Relaxed structures: BiAlO3

Biaxial strain was applied to BiAlO3 in the (0001) plane. Positive strain is tensile. Indices refer to the conventional cell of the ordered crystal (R3m). The atoms and the rest of the lattice relaxed, so that the only stress is the imposed one.

BiAlO3 (R3m), -1% biaxial strain in the (0001) plane, relaxed in PBE (VASP):
{"group": "R3m", "cell": {"a": 5.366, "c": 6.82}, "sites": [["Al", "3a", 0, 0, 0.9483], ["Bi", "3a", 0, 0, 0.5054], ["O", "9b", 0.0102, 0.5051, 0.4245]]}

BiAlO3 (R3m), -2% biaxial strain in the (0001) plane, relaxed in PBE (VASP):
{"group": "R3m", "cell": {"a": 5.312, "c": 6.838}, "sites": [["Al", "3a", 0, 0, 0.9473], ["Bi", "3a", 0, 0, 0.5037], ["O", "9b", 0.0095, 0.5048, 0.4254]]}

BiAlO3 (R3m), -3% biaxial strain in the (0001) plane, relaxed in PBE (VASP):
{"group": "R3m", "cell": {"a": 5.258, "c": 6.858}, "sites": [["Al", "3a", 0, 0, 0.9464], ["Bi", "3a", 0, 0, 0.5021], ["O", "9b", 0.0089, 0.5044, 0.4262]]}

BiAlO3 (R3m), -3% biaxial strain in the (0001) plane, other dimensions held, relaxed in PBE (VASP):
{"group": "R3m", "cell": {"a": 5.258, "c": 6.803}, "sites": [["Al", "3a", 0, 0, 0.9466], ["Bi", "3a", 0, 0, 0.5], ["O", "9b", 0.0089, 0.5045, 0.4269]]}
